Relaxed structures from a DFT study of Ir on Al's site in AlN (P63mc)

They can include metastable forms and reference structures, such as a clean host or a free molecule. Learned potentials proposed many of the starting structures, and made any amorphous part.

A periodic cell (Al77IrN78, charge +1, atomic moments summing to 0.8 μB), relaxed in r2SCAN:
156
Lattice="10.8748 2.6908 4.9791 6.2141 5.3816 -9.9581 -1.5535 8.0724 9.9581" pbc="T T T"
Al 7.802 6.26 -7.458
N 4.67 6.285 -5.573
N 7.766 6.28 -5.564
N 10.878 6.274 -5.543
Al 4.666 4.489 -4.967
Al 7.77 4.485 -4.959
Al 6.217 7.175 -4.962
Al 9.325 7.173 -4.961
Al 12.423 7.177 -4.954
N 4.662 4.489 -3.067
N 7.77 4.487 -3.058
N 6.213 7.176 -3.069
N 9.322 7.169 -3.059
N 12.428 7.175 -3.052
N 15.539 7.174 -3.065
N 7.767 9.854 -3.073
N 10.872 9.866 -3.063
N 13.973 9.872 -3.058
Al 3.115 3.588 -2.48
Al 6.216 3.588 -2.478
Al 4.663 6.28 -2.473
Al 7.764 6.281 -2.474
Al 10.874 6.275 -2.461
Al 13.98 6.277 -2.469
Al 6.216 8.966 -2.473
Al 9.322 8.965 -2.476
Al 12.419 8.969 -2.465
Al 15.519 8.964 -2.49
N 3.105 3.579 -0.575
N 6.215 3.588 -0.577
N 4.659 6.278 -0.575
N 7.763 6.28 -0.577
N 13.987 6.281 -0.573
N 6.216 8.969 -0.574
N 9.328 8.958 -0.578
N 12.433 8.967 -0.569
N 7.796 11.628 -0.579
N 4.668 11.669 -0.573
N 10.884 11.652 -0.572
N 13.982 11.661 -0.569
N 10.878 6.266 -0.546
Al 3.201 1.801 0.043
Al 1.582 4.512 0.03
Al 4.667 4.489 0.015
Al 7.76 4.492 0.008
Al 10.883 4.479 0.04
Al 3.111 7.18 0.017
Al 6.211 7.177 0.016
Al 9.314 7.174 0.008
Al 12.437 7.178 0.014
Al 7.78 9.845 0.018
Al 4.663 9.86 0.018
Al 10.876 9.861 0.017
Al 13.985 9.868 0.013
Al 6.256 12.477 0.043
Al 9.336 12.548 0.018
Al 12.429 12.555 0.019
N 0.019 1.783 1.878
N 3.127 1.792 1.922
N 1.556 4.484 1.912
N 4.655 4.486 1.913
N 7.751 4.494 1.904
N 3.106 7.177 1.914
N 6.207 7.179 1.914
N 9.306 7.181 1.905
N 12.436 7.179 1.916
N 4.661 9.87 1.916
N 7.769 9.864 1.916
N 10.875 9.862 1.917
N 13.988 9.867 1.912
N 6.225 12.544 1.922
N 9.326 12.555 1.918
N 12.43 12.553 1.918
N 15.54 12.555 1.914
N 10.89 4.475 2.02
Al 3.111 3.587 2.513
Al 6.203 3.587 2.507
Al 9.273 3.572 2.462
Al 1.557 6.283 2.507
Al 4.657 6.281 2.505
Al 7.755 6.286 2.5
Al 10.866 6.326 2.462
Al 3.11 8.969 2.505
Al 6.214 8.972 2.506
Al 9.318 8.976 2.508
Al 12.434 8.978 2.502
Al 4.665 11.657 2.515
Al 7.782 11.652 2.518
Al 10.878 11.656 2.511
Al 13.985 11.66 2.504
Al 9.339 14.343 2.52
Al 12.428 14.342 2.509
N -0.001 3.577 4.383
N 3.103 3.583 4.406
N 6.191 3.588 4.407
N 9.183 3.565 4.373
N 1.555 6.272 4.402
N 4.652 6.281 4.404
N 7.746 6.291 4.401
N 10.828 6.406 4.372
N 3.111 8.968 4.403
N 6.212 8.976 4.406
N 9.309 8.986 4.409
N 12.428 8.975 4.403
N 4.662 11.663 4.409
N 7.77 11.666 4.413
N 10.874 11.66 4.411
N 13.984 11.663 4.406
N 12.424 14.348 4.41
Ir 10.938 4.445 4.796
Al 1.552 4.477 4.988
Al 4.644 4.49 4.998
Al 7.697 4.52 5.018
Al 3.103 7.175 4.996
Al 6.192 7.188 4.997
Al 9.257 7.215 5.016
Al 1.569 9.87 4.988
Al 4.662 9.868 4.996
Al 7.758 9.88 5.004
Al 10.871 9.87 5
Al 12.426 12.549 5
Al 9.324 12.555 5.009
Al 13.973 15.211 5.012
N 0.011 7.153 6.886
N 3.109 7.174 6.896
N 6.212 7.178 6.895
N 9.311 7.177 6.898
N 1.579 9.871 6.886
N 4.67 9.869 6.892
N 7.769 9.871 6.905
N 10.875 9.865 6.903
N 9.324 12.555 6.912
N 12.427 12.557 6.903
Al 0.07 8.93 7.439
Al 1.568 6.259 7.481
Al 4.662 6.276 7.489
Al 7.759 6.283 7.498
Al 10.872 6.296 7.466
Al 3.13 8.966 7.484
Al 6.217 8.971 7.487
Al 9.32 8.974 7.491
Al 7.769 11.663 7.498
Al 10.876 11.659 7.497
N 0.198 8.859 9.349
N 3.153 8.962 9.383
N 6.229 8.967 9.386
N 9.326 8.965 9.386
N 7.777 11.663 9.413
N 10.877 11.659 9.411
Al 9.322 7.169 9.971
Al 4.688 9.868 9.977
Al 7.775 9.857 9.974
Al 10.881 9.852 9.968
N 4.669 9.867 11.877
N 7.771 9.858 11.876
Al 9.328 8.964 12.459

A periodic cell (Al31IrN32, charge -2, atomic moments summing to 1.6 μB), relaxed in r2SCAN:
64
Lattice="7.7677 2.6908 -4.9791 -1.5535 8.0724 -4.9791 7.7677 2.6908 4.9791" pbc="T T T"
N 7.776 9.821 -8.002
N 4.651 9.863 -8.02
Al 3.096 8.973 -7.426
Al 6.202 8.963 -7.429
N 0.444 8.704 -5.753
N 7.702 6.427 -5.573
N 4.627 6.286 -5.53
N 9.344 8.948 -5.531
N 3.164 8.974 -5.526
N 6.194 8.983 -5.543
N 10.894 11.634 -5.531
Ir 8.164 4.241 -4.98
Al 7.773 9.841 -4.99
Al 4.626 4.491 -4.94
Al -0.001 7.126 -4.925
Al 9.284 7.115 -4.94
Al 3.076 7.18 -4.949
Al 6.181 7.184 -4.942
Al 4.671 9.879 -4.932
Al 10.87 9.858 -4.934
Al 12.455 12.602 -4.941
N 12.404 7.187 -3.052
N 7.757 9.826 -3.103
N 13.949 9.863 -3.055
N 1.544 4.462 -3.04
N 4.621 4.489 -3.042
N 10.907 4.482 -3.022
N 3.094 7.171 -3.044
N 6.179 7.189 -3.044
N 9.308 7.166 -3.04
N 4.665 9.87 -3.04
N 10.855 9.865 -3.031
N 7.687 4.519 -2.794
Al 3.091 3.569 -2.459
Al 9.276 3.601 -2.544
Al 4.649 6.273 -2.455
Al 6.211 8.974 -2.461
Al -0.024 3.567 -2.434
Al 6.172 3.585 -2.448
Al 1.554 6.251 -2.439
Al 7.737 6.298 -2.448
Al 10.862 6.274 -2.448
Al 3.122 8.964 -2.438
Al 9.301 8.958 -2.446
Al 12.41 8.968 -2.444
N 3.115 3.589 -0.566
N 9.337 3.565 -0.58
N 13.807 6.244 -0.593
N 4.65 6.272 -0.557
N 10.842 6.268 -0.562
N 6.208 8.943 -0.568
N 6.174 3.581 -0.538
N 7.744 6.297 -0.538
N 9.334 8.899 -0.547
Al 4.644 4.487 0.039
Al 7.761 4.476 -0.042
Al 10.887 4.471 -0.01
Al 9.306 7.141 0.047
Al 6.194 7.17 0.036
Al 3.142 1.803 0.055
N 7.757 4.48 1.871
N 10.893 4.495 1.877
Al 9.337 3.566 2.429
Al 6.211 3.601 2.546

A periodic cell (Al31IrN32, charge -2, atomic moments summing to 1.6 μB), relaxed in r2SCAN:
64
Lattice="7.7677 2.6908 -4.9791 -1.5535 8.0724 -4.9791 7.7677 2.6908 4.9791" pbc="T T T"
N 4.619 9.848 -8.048
N 7.752 9.84 -8.046
Al 6.178 8.962 -7.464
Al 3.065 8.961 -7.438
N 7.687 6.497 -5.713
N 4.608 6.271 -5.561
N 6.162 8.981 -5.574
N 10.855 11.595 -5.55
N 9.315 8.914 -5.549
N 3.069 8.968 -5.542
Al 3.06 7.176 -4.968
Al 6.16 7.177 -4.987
Al 7.757 9.81 -4.988
Al 10.841 9.824 -4.963
Al 4.612 9.851 -4.961
Al 12.392 12.556 -4.979
Al 9.272 7.04 -4.935
Ir 8.039 4.633 -4.741
N 1.536 4.467 -3.097
N 4.629 4.469 -3.078
N 3.084 7.151 -3.067
N 6.192 7.159 -3.08
N 12.392 7.181 -3.084
N 4.65 9.83 -3.081
N 7.743 9.815 -3.104
N 10.844 9.861 -3.061
N 13.922 9.87 -3.107
N 10.899 4.465 -3.019
N 9.319 7.187 -3.026
N 7.716 4.443 -2.671
Al 3.077 3.571 -2.492
Al 9.324 3.575 -2.465
Al 1.535 6.237 -2.461
Al 4.643 6.254 -2.49
Al 7.765 6.269 -2.474
Al 10.863 6.265 -2.46
Al 3.111 8.944 -2.461
Al 6.195 8.953 -2.487
Al 9.298 8.963 -2.471
Al 12.396 8.96 -2.479
Al 6.147 3.549 -2.446
N 1.718 0.722 -0.735
N 13.764 6.155 -0.67
N 9.336 3.535 -0.551
N 3.113 3.587 -0.61
N 4.634 6.257 -0.594
N 7.731 6.295 -0.554
N 10.821 6.258 -0.575
N 6.183 8.95 -0.589
N 9.305 8.935 -0.577
N 6.152 3.557 -0.545
Al 7.744 4.459 -0.066
Al 2.984 1.812 0.047
Al 4.625 4.472 0.012
Al 10.873 4.461 -0.007
Al 12.408 7.147 -0.005
Al 6.17 7.167 -0.009
Al 9.293 7.157 0.002
Al 7.744 9.827 0.003
N 7.737 4.464 1.858
N 10.862 4.48 1.879
Al 9.299 3.556 2.423
Al 7.725 6.267 2.428
Al 6.184 3.568 2.503

A periodic cell (Al77IrN78, charge -4), relaxed in r2SCAN:
156
Lattice="10.8748 2.6908 4.9791 6.2141 5.3816 -9.9581 -1.5535 8.0724 9.9581" pbc="T T T"
Al 7.788 6.287 -7.52
N 6.178 7.084 -7.395
N 10.922 6.269 -5.566
N 7.867 6.233 -5.541
Al 6.21 7.171 -5.298
Al 4.644 4.467 -4.981
Al 9.353 7.174 -5
Al 12.47 7.191 -5.002
N 6.203 7.178 -3.193
N 4.665 4.465 -3.091
N 7.762 4.472 -3.103
N 9.336 7.187 -3.096
N 12.434 7.181 -3.096
N 15.528 7.152 -3.094
N 7.771 9.886 -3.103
N 10.861 9.888 -3.09
N 13.943 9.873 -3.065
Al 4.674 6.284 -2.559
Al 7.74 6.293 -2.591
Al 6.212 8.952 -2.574
Al 3.098 3.584 -2.497
Al 6.211 3.583 -2.501
Al 10.878 6.282 -2.529
Al 13.988 6.268 -2.529
Al 15.478 8.942 -2.478
Al 9.311 8.984 -2.524
Al 12.408 8.983 -2.509
N 7.759 6.279 -0.676
N 3.147 3.602 -0.617
N 6.228 3.588 -0.607
N 4.678 6.277 -0.632
N 10.879 6.274 -0.639
N 13.981 6.257 -0.643
N 6.22 8.958 -0.639
N 9.321 8.969 -0.631
N 12.392 8.977 -0.618
N 4.668 11.639 -0.612
N 7.781 11.619 -0.588
N 10.864 11.663 -0.583
N 13.961 11.659 -0.575
N 15.421 8.914 -0.538
Al 10.877 4.475 -0.051
Al 9.306 7.172 -0.079
Al 12.443 7.179 -0.061
Al 2.982 1.833 0.04
Al 4.665 4.485 -0.02
Al 7.772 4.5 -0.04
Al 3.111 7.146 -0.024
Al 6.221 7.171 -0.044
Al 7.77 9.848 -0.019
Al 4.674 9.862 -0.032
Al 10.856 9.86 0
Al 13.943 9.858 0.016
Al 6.205 12.581 -0.014
Al 9.296 12.581 -0.005
Al 1.501 4.299 0.076
N 7.776 4.504 1.841
N 10.88 4.467 1.812
N 9.293 7.172 1.786
N 12.468 7.176 1.798
N 3.176 1.805 1.946
N 4.692 4.496 1.889
N 3.138 7.205 1.881
N 6.22 7.18 1.865
N 7.784 9.841 1.889
N 10.872 9.84 1.901
N 4.68 9.877 1.878
N 13.952 9.862 1.911
N 6.244 12.531 1.892
N 9.336 12.549 1.904
N 12.422 12.556 1.902
N 15.518 12.561 1.882
N 1.627 4.573 1.984
Al 10.881 6.277 2.347
Al 3.124 3.605 2.501
Al 6.251 3.607 2.499
Al 9.336 3.597 2.49
Al 1.579 6.322 2.492
Al 4.671 6.285 2.474
Al 7.786 6.279 2.469
Al 9.329 8.912 2.512
Al 12.422 8.916 2.525
Al 3.13 8.982 2.465
Al 6.223 8.965 2.474
Al 7.781 11.64 2.475
Al 10.88 11.634 2.488
Al 4.673 11.683 2.471
Al 13.981 11.653 2.48
Al 9.359 14.353 2.491
Al 12.457 14.361 2.5
N 10.883 6.544 4.091
N 9.141 3.465 4.277
N 3.122 3.599 4.403
N 6.205 3.609 4.395
N -0.001 3.675 4.391
N 1.571 6.326 4.391
N 4.658 6.297 4.38
N 7.748 6.282 4.36
N 9.305 8.929 4.403
N 12.452 8.937 4.412
N 3.118 8.981 4.364
N 6.207 8.969 4.378
N 7.784 11.633 4.377
N 10.879 11.62 4.385
N 13.994 11.645 4.378
N 4.662 11.659 4.376
N 12.438 14.304 4.39
Al 1.548 4.509 4.943
Al 1.554 9.866 4.949
Al 4.668 4.499 4.97
Al 7.849 4.496 4.985
Al 9.396 7 5.039
Al 3.113 7.198 4.985
Al 6.229 7.171 4.971
Al 7.785 9.837 4.968
Al 10.88 9.795 4.965
Al 4.662 9.871 4.973
Al 6.233 12.548 4.957
Al 9.334 12.541 4.954
Al 12.434 12.527 4.958
Al 14.01 15.275 4.96
Ir 10.974 4.841 5.402
N -0.006 7.162 6.83
N 1.562 9.88 6.821
N 3.102 7.195 6.887
N 6.2 7.179 6.876
N 9.26 7.246 6.942
N 4.652 9.861 6.872
N 7.748 9.884 6.865
N 10.876 9.875 6.871
N 12.435 12.543 6.856
N 9.322 12.556 6.854
Al 10.88 6.266 7.355
Al 0 8.971 7.449
Al 7.758 11.667 7.437
Al 10.879 11.657 7.436
Al 1.537 6.293 7.475
Al 4.65 6.292 7.475
Al 7.77 6.284 7.48
Al 3.076 8.99 7.505
Al 6.209 8.97 7.462
Al 9.309 8.997 7.465
N 0.214 8.82 9.221
N 7.764 11.665 9.324
N 10.88 11.66 9.324
N 3.121 8.994 9.394
N 6.213 8.972 9.359
N 9.312 9.002 9.356
Al 9.323 7.191 9.928
Al 7.766 9.877 9.942
Al 10.873 9.87 9.938
Al 6.204 7.182 9.963
Al 4.658 9.875 9.965
N 7.777 9.859 11.816
N 4.697 9.878 11.866
Al 9.324 8.976 12.428

A periodic cell (Al77IrN78, charge -4), relaxed in r2SCAN:
156
Lattice="10.8748 2.6908 4.9791 6.2141 5.3816 -9.9581 -1.5535 8.0724 9.9581" pbc="T T T"
Al 7.757 6.273 -7.53
N 4.598 6.246 -5.564
N 7.816 6.251 -5.567
N 10.903 6.281 -5.554
Al 6.205 7.173 -5.166
Al 4.636 4.474 -4.995
Al 9.326 7.176 -5.004
Al 12.489 7.195 -4.997
N 6.208 7.171 -3.16
N 4.657 4.471 -3.087
N 7.761 4.473 -3.104
N 9.317 7.19 -3.103
N 12.434 7.185 -3.093
N 7.756 9.882 -3.066
N 10.846 9.882 -3.062
N 15.526 7.125 -3.037
N 13.938 9.885 -3.047
Al 7.752 6.281 -2.55
Al 15.543 8.96 -2.553
Al 3.091 3.571 -2.493
Al 6.209 3.584 -2.496
Al 4.668 6.277 -2.537
Al 10.874 6.294 -2.539
Al 13.979 6.262 -2.508
Al 6.202 8.951 -2.521
Al 9.298 8.976 -2.486
Al 12.409 8.973 -2.484
N 10.873 6.303 -0.662
N 3.141 3.611 -0.588
N 6.241 3.592 -0.594
N 4.68 6.27 -0.616
N 7.778 6.265 -0.641
N 13.958 6.26 -0.608
N 6.231 8.905 -0.605
N 9.318 8.959 -0.593
N 12.401 8.975 -0.59
N 4.669 11.463 -0.604
N 7.76 11.61 -0.556
N 10.862 11.667 -0.568
N 13.967 11.667 -0.58
Al 10.877 4.504 -0.082
Al 3.219 1.832 0.047
Al 4.683 4.488 -0.003
Al 7.8 4.485 0
Al 3.115 7.14 -0.007
Al 6.236 7.139 -0.012
Al 9.322 7.163 -0.026
Al 12.42 7.171 -0.016
Al 4.667 9.769 0.007
Al 7.755 9.848 0
Al 10.855 9.868 0.007
Al 13.967 9.86 -0.006
Al 6.08 12.607 0.02
Al 9.273 12.576 0.007
Al 12.421 12.567 0.016
N 10.878 4.566 1.732
N 3.153 1.812 1.941
N 1.558 4.491 1.898
N 4.673 4.488 1.901
N 7.795 4.495 1.872
N 3.111 7.162 1.899
N 6.215 7.159 1.895
N 9.303 7.179 1.858
N 12.441 7.186 1.865
N 4.66 9.823 1.915
N 7.767 9.841 1.907
N 10.869 9.861 1.907
N 13.969 9.865 1.896
N 6.222 12.508 1.95
N 15.522 12.548 1.894
N 9.326 12.561 1.916
N 12.429 12.563 1.91
N -0.003 1.817 2.286
Al 3.104 3.597 2.498
Al 6.261 3.609 2.517
Al 1.55 6.271 2.482
Al 4.663 6.272 2.498
Al 7.784 6.257 2.487
Al 10.873 6.27 2.492
Al 6.216 8.949 2.495
Al 9.319 8.942 2.498
Al 12.427 8.95 2.497
Al 3.1 8.954 2.496
Al 4.658 11.642 2.492
Al 7.769 11.645 2.482
Al 10.878 11.66 2.492
Al 13.982 11.656 2.494
Al 9.353 14.361 2.508
Al 12.479 14.376 2.537
Al 9.455 3.593 2.606
N 8.82 3.421 4.327
N 10.867 6.482 4.295
N 3.062 3.605 4.398
N 6.094 3.613 4.404
N -0.017 3.655 4.414
N 1.547 6.295 4.382
N 4.631 6.297 4.403
N 7.725 6.306 4.39
N 3.088 8.97 4.393
N 6.192 8.973 4.395
N 9.289 8.977 4.39
N 12.45 8.968 4.391
N 4.65 11.646 4.399
N 7.776 11.649 4.39
N 10.874 11.633 4.389
N 13.976 11.602 4.391
N 12.448 14.291 4.412
Ir 10.87 3.859 4.734
Al 1.523 4.508 4.998
Al 4.597 4.499 4.996
Al 7.657 4.523 5.02
Al 9.334 7.14 4.966
Al 12.404 7.133 4.965
Al 3.079 7.19 5.004
Al 6.193 7.187 4.99
Al 10.872 9.828 4.957
Al 1.52 9.862 4.993
Al 4.638 9.866 4.988
Al 7.758 9.862 4.971
Al 12.44 12.533 4.972
Al 6.215 12.553 4.951
Al 9.33 12.553 4.96
Al 14.119 15.294 4.993
N -0.016 7.168 6.857
N 3.084 7.187 6.904
N 6.194 7.18 6.891
N 9.301 7.181 6.876
N 1.53 9.872 6.862
N 4.648 9.86 6.882
N 7.755 9.861 6.865
N 10.869 9.851 6.858
N 12.425 12.529 6.871
N 9.32 12.555 6.858
Al 10.873 11.644 7.441
Al 7.758 11.657 7.438
Al 1.51 6.305 7.523
Al 4.636 6.292 7.495
Al 7.764 6.283 7.482
Al 10.868 6.287 7.468
Al 3.061 8.988 7.507
Al 6.203 8.974 7.476
Al 9.313 8.963 7.455
Al -0.129 8.975 7.587
N 0.494 8.809 9.314
N 9.321 8.978 9.344
N 10.872 11.649 9.318
N 7.771 11.655 9.315
N 3.227 8.989 9.395
N 6.252 8.972 9.367
Al 9.308 7.193 9.969
Al 4.728 9.879 9.986
Al 7.793 9.882 9.968
Al 10.862 9.876 9.967
N 7.793 9.86 11.835
N 4.701 9.879 11.887
Al 9.324 8.979 12.483

A periodic cell (Al77IrN78, charge -3, atomic moments summing to 0.8 μB), relaxed in r2SCAN:
156
Lattice="10.8748 2.6908 4.9791 6.2141 5.3816 -9.9581 -1.5535 8.0724 9.9581" pbc="T T T"
Al 7.725 6.28 -7.605
N 7.794 6.268 -5.588
N 10.911 6.272 -5.551
N 4.608 6.254 -5.526
Al 6.215 7.173 -5.092
Al 4.65 4.474 -4.975
Al 9.326 7.164 -5.012
Al 12.471 7.185 -4.988
N 4.669 4.478 -3.077
N 7.767 4.482 -3.098
N 6.213 7.174 -3.13
N 9.324 7.182 -3.099
N 12.429 7.179 -3.085
N 7.768 9.877 -3.069
N 10.86 9.876 -3.073
N 13.944 9.869 -3.066
N 15.538 7.15 -3.04
Al 3.11 3.578 -2.495
Al 6.22 3.582 -2.496
Al 4.668 6.279 -2.521
Al 7.761 6.283 -2.534
Al 10.874 6.283 -2.513
Al 13.985 6.274 -2.509
Al 6.215 8.958 -2.514
Al 9.312 8.971 -2.491
Al 12.411 8.971 -2.487
Al 15.497 8.954 -2.469
N 3.14 3.603 -0.603
N 6.235 3.591 -0.595
N 4.683 6.275 -0.61
N 7.771 6.276 -0.627
N 10.878 6.277 -0.619
N 13.975 6.277 -0.616
N 6.227 8.94 -0.604
N 9.326 8.954 -0.596
N 12.411 8.972 -0.589
N 4.672 11.587 -0.617
N 7.773 11.614 -0.552
N 10.873 11.661 -0.572
N 13.972 11.66 -0.581
Al 3.096 1.815 0.038
Al 1.533 4.421 0
Al 4.673 4.484 -0.006
Al 7.78 4.492 -0.01
Al 10.878 4.486 -0.026
Al 3.124 7.158 -0.008
Al 6.227 7.163 -0.007
Al 9.323 7.163 -0.017
Al 12.429 7.171 -0.013
Al 4.678 9.843 -0.007
Al 7.77 9.85 0.008
Al 10.863 9.863 0.008
Al 13.964 9.863 0.015
Al 9.294 12.57 0.011
Al 12.426 12.565 0.013
Al 6.138 12.621 0.058
N 10.883 4.487 1.85
N 3.175 1.799 1.949
N 1.564 4.482 1.911
N 4.672 4.487 1.899
N 7.77 4.495 1.874
N 3.12 7.168 1.893
N 6.218 7.171 1.898
N 9.316 7.162 1.865
N 12.445 7.168 1.868
N 4.669 9.849 1.898
N 7.792 9.831 1.909
N 10.884 9.856 1.909
N 13.969 9.865 1.911
N 9.345 12.548 1.918
N 15.528 12.548 1.895
N 12.438 12.565 1.913
N 6.257 12.467 1.981
N -0.094 1.833 2.24
Al 3.113 3.581 2.499
Al 6.232 3.593 2.501
Al 9.338 3.603 2.523
Al 1.565 6.268 2.472
Al 4.668 6.274 2.491
Al 7.779 6.273 2.49
Al 10.881 6.269 2.513
Al 9.337 8.936 2.504
Al 12.431 8.94 2.512
Al 3.119 8.959 2.475
Al 6.226 8.966 2.489
Al 4.675 11.649 2.507
Al 7.801 11.627 2.508
Al 10.892 11.653 2.501
Al 13.985 11.656 2.498
Al 9.356 14.346 2.508
Al 12.472 14.367 2.531
N 9.118 3.548 4.339
N 10.856 6.492 4.305
N -0.004 3.637 4.417
N 3.094 3.596 4.401
N 6.171 3.602 4.396
N 1.565 6.284 4.37
N 4.649 6.287 4.396
N 7.742 6.297 4.39
N 3.117 8.961 4.369
N 6.204 8.972 4.392
N 9.301 8.992 4.396
N 12.459 8.966 4.404
N 10.895 11.649 4.399
N 13.995 11.639 4.393
N 4.655 11.651 4.409
N 7.79 11.651 4.41
N 12.475 14.344 4.422
Al 1.566 9.872 4.937
Al 6.225 12.566 4.944
Al 1.548 4.498 4.991
Al 4.64 4.489 4.985
Al 7.745 4.499 4.99
Al 3.097 7.181 4.994
Al 6.207 7.181 4.988
Al 9.332 7.166 4.97
Al 10.887 9.839 4.967
Al 4.655 9.865 4.989
Al 7.764 9.867 4.98
Al 9.34 12.551 4.976
Al 12.453 12.558 4.976
Al 14.101 15.333 5.01
Ir 11.228 4.076 5.114
N -0.003 7.142 6.81
N 1.591 9.892 6.799
N 3.093 7.184 6.898
N 6.204 7.175 6.89
N 9.299 7.191 6.877
N 4.66 9.858 6.884
N 7.757 9.869 6.877
N 10.877 9.858 6.872
N 12.434 12.543 6.877
N 9.328 12.554 6.874
Al 0.032 8.962 7.37
Al 7.763 11.664 7.449
Al 1.528 6.293 7.519
Al 4.646 6.285 7.488
Al 7.77 6.274 7.475
Al 10.861 6.303 7.474
Al 3.087 8.983 7.509
Al 6.211 8.969 7.477
Al 9.312 8.969 7.451
Al 10.879 11.651 7.451
N 0.453 8.757 9.102
N 9.316 8.969 9.343
N 7.771 11.662 9.343
N 10.881 11.654 9.343
N 3.176 8.988 9.402
N 6.238 8.972 9.372
Al 10.876 9.851 9.924
Al 9.314 7.181 9.962
Al 4.694 9.874 9.98
Al 7.784 9.875 9.959
N 7.793 9.871 11.844
N 4.702 9.868 11.881
Al 9.336 8.966 12.448

A periodic cell (Al77IrN78, charge -3, atomic moments summing to 0.9 μB), relaxed in r2SCAN:
156
Lattice="10.8748 2.6908 4.9791 6.2141 5.3816 -9.9581 -1.5535 8.0724 9.9581" pbc="T T T"
Al 7.75 6.294 -7.597
N 7.795 6.268 -5.583
N 4.614 6.259 -5.535
N 10.914 6.264 -5.544
Al 6.218 7.175 -5.085
Al 4.652 4.479 -4.978
Al 9.331 7.164 -5.013
Al 12.466 7.183 -4.987
N 4.67 4.479 -3.084
N 7.766 4.482 -3.097
N 6.213 7.176 -3.128
N 9.325 7.18 -3.098
N 12.431 7.179 -3.084
N 15.542 7.159 -3.058
N 7.77 9.875 -3.067
N 10.863 9.877 -3.069
N 13.95 9.868 -3.073
Al 3.112 3.577 -2.495
Al 6.218 3.583 -2.495
Al 4.669 6.278 -2.517
Al 7.761 6.284 -2.534
Al 10.875 6.282 -2.513
Al 13.988 6.278 -2.511
Al 6.215 8.96 -2.513
Al 9.315 8.97 -2.491
Al 12.416 8.972 -2.49
Al 15.504 8.959 -2.478
N 3.154 3.611 -0.613
N 6.236 3.591 -0.596
N 4.684 6.276 -0.609
N 7.77 6.279 -0.627
N 10.878 6.274 -0.618
N 13.978 6.279 -0.618
N 6.224 8.947 -0.604
N 9.327 8.953 -0.595
N 12.414 8.97 -0.591
N 4.665 11.613 -0.609
N 7.775 11.611 -0.551
N 10.87 11.66 -0.571
N 13.971 11.658 -0.581
Al 1.533 4.375 0.016
Al 4.677 4.484 -0.004
Al 7.778 4.493 -0.013
Al 10.876 4.483 -0.025
Al 3.12 7.149 -0.009
Al 6.224 7.167 -0.007
Al 9.323 7.163 -0.018
Al 12.428 7.17 -0.012
Al 7.772 9.848 0.008
Al 4.674 9.852 -0.01
Al 10.865 9.862 0.009
Al 13.966 9.862 0.014
Al 9.293 12.576 0.012
Al 12.422 12.563 0.012
Al 3.022 1.828 0.059
Al 6.151 12.608 0.054
N 1.571 4.488 1.927
N 4.677 4.49 1.901
N 7.767 4.497 1.869
N 10.879 4.478 1.854
N 3.122 7.172 1.893
N 6.218 7.175 1.897
N 9.316 7.161 1.865
N 12.439 7.161 1.871
N 7.789 9.834 1.909
N 10.885 9.849 1.91
N 4.668 9.856 1.895
N 13.969 9.86 1.911
N 9.347 12.544 1.921
N 15.526 12.547 1.901
N 12.436 12.557 1.911
N 3.203 1.801 1.979
N 6.253 12.48 1.97
N -0.078 1.84 2.237
Al 3.122 3.582 2.508
Al 6.234 3.591 2.502
Al 9.328 3.591 2.513
Al 1.568 6.272 2.473
Al 4.668 6.275 2.49
Al 7.777 6.272 2.487
Al 10.875 6.262 2.512
Al 9.334 8.936 2.502
Al 12.431 8.932 2.518
Al 3.12 8.961 2.474
Al 6.223 8.968 2.488
Al 7.798 11.632 2.505
Al 10.89 11.645 2.501
Al 4.674 11.656 2.503
Al 13.983 11.651 2.499
Al 9.37 14.342 2.514
Al 12.471 14.361 2.523
N 9.117 3.513 4.312
N 10.831 6.478 4.315
N -0.005 3.639 4.425
N 3.097 3.598 4.41
N 6.171 3.6 4.398
N 1.568 6.286 4.371
N 4.648 6.287 4.396
N 7.739 6.291 4.388
N 12.455 8.944 4.41
N 3.117 8.963 4.368
N 6.202 8.97 4.392
N 9.297 8.99 4.396
N 10.891 11.636 4.399
N 13.994 11.637 4.394
N 4.656 11.653 4.404
N 7.785 11.652 4.406
N 12.458 14.325 4.416
Al 1.567 9.872 4.936
Al 6.224 12.567 4.947
Al 1.55 4.5 4.994
Al 4.644 4.49 4.989
Al 7.762 4.483 4.976
Al 3.097 7.184 4.996
Al 6.204 7.177 4.987
Al 9.314 7.172 4.976
Al 10.889 9.827 4.969
Al 4.653 9.866 4.989
Al 7.76 9.868 4.979
Al 9.34 12.545 4.976
Al 12.446 12.544 4.977
Al 14.054 15.311 4.99
Ir 11.338 4.253 5.148
N -0.005 7.13 6.798
N 1.586 9.889 6.799
N 3.092 7.186 6.9
N 6.204 7.174 6.889
N 9.301 7.189 6.881
N 4.655 9.859 6.884
N 7.754 9.868 6.875
N 10.877 9.857 6.874
N 12.434 12.545 6.878
N 9.327 12.552 6.875
Al 0.03 8.948 7.351
Al 9.31 8.969 7.45
Al 7.762 11.663 7.45
Al 1.528 6.292 7.517
Al 4.645 6.286 7.489
Al 7.77 6.271 7.473
Al 10.87 6.311 7.484
Al 3.08 8.986 7.52
Al 6.206 8.968 7.476
Al 10.879 11.651 7.452
N 0.422 8.722 9.085
N 9.312 8.966 9.339
N 7.77 11.66 9.343
N 10.88 11.653 9.344
N 3.153 8.992 9.41
N 6.229 8.97 9.37
Al 10.874 9.846 9.916
Al 9.311 7.182 9.965
Al 4.678 9.873 9.979
Al 7.778 9.87 9.951
N 7.792 9.86 11.832
N 4.709 9.867 11.88
Al 9.334 8.967 12.445
